Relaxed structures: LiICl2

In LiICl2, every Li atom was replaced by K or Cs. Each began in the structure of LiICl2, and the atoms and the lattice relaxed within its symmetry.

LiICl2 (P63/mmc), relaxed in PBEsol+D4 (our DFT code):
{"group": "P6_3/mmc", "cell": {"a": 3.956, "c": 15.092}, "sites": [["Cl", "4f", "1/3", "2/3", 0.0809], ["I", "2c", "1/3", "2/3", 0.25], ["Li", "2a", 0, 0, 0]]}

LiICl2 (P63/mmc), relaxed in r2SCAN+D3(BJ)-ATM (our DFT code):
{"group": "P6_3/mmc", "cell": {"a": 4.016, "c": 15.276}, "sites": [["Cl", "4f", "1/3", "2/3", 0.0817], ["I", "2c", "1/3", "2/3", 0.25], ["Li", "2a", 0, 0, 0]]}

LiICl2 (P63/mmc), relaxed in SCAN+rVV10 (VASP):
{"group": "P6_3/mmc", "cell": {"a": 3.98, "c": 15.224}, "sites": [["Cl", "4f", "1/3", "2/3", 0.0817], ["I", "2c", "1/3", "2/3", 0.25], ["Li", "2a", 0, 0, 0]]}

KICl2 (P63/mmc), relaxed in r2SCAN+D3(BJ)-ATM (our DFT code):
{"group": "P6_3/mmc", "cell": {"a": 4.881, "c": 15.666}, "sites": [["Cl", "4f", "1/3", "2/3", 0.086], ["I", "2c", "1/3", "2/3", 0.25], ["K", "2a", 0, 0, 0]]}

KICl2 (P63/mmc), relaxed in SCAN+rVV10 (VASP):
{"group": "P6_3/mmc", "cell": {"a": 4.856, "c": 15.615}, "sites": [["Cl", "4f", "1/3", "2/3", 0.086], ["I", "2c", "1/3", "2/3", 0.25], ["K", "2a", 0, 0, 0]]}

CsICl2 (P63/mmc), relaxed in r2SCAN (our DFT code):
{"group": "P6_3/mmc", "cell": {"a": 5.753, "c": 14.921}, "sites": [["Cl", "4f", "1/3", "2/3", 0.0777], ["Cs", "2a", 0, 0, 0], ["I", "2c", "1/3", "2/3", 0.25]]}

CsICl2 (P63/mmc), relaxed in PBEsol (VASP):
{"group": "P6_3/mmc", "cell": {"a": 5.643, "c": 14.93}, "sites": [["Cl", "4f", "1/3", "2/3", 0.0791], ["Cs", "2a", 0, 0, 0], ["I", "2c", "1/3", "2/3", 0.25]]}

CsICl2 (P63/mmc), relaxed in SCAN+rVV10 (VASP):
{"group": "P6_3/mmc", "cell": {"a": 5.697, "c": 14.584}, "sites": [["Cl", "4f", "1/3", "2/3", 0.0746], ["Cs", "2a", 0, 0, 0], ["I", "2c", "1/3", "2/3", 0.25]]}
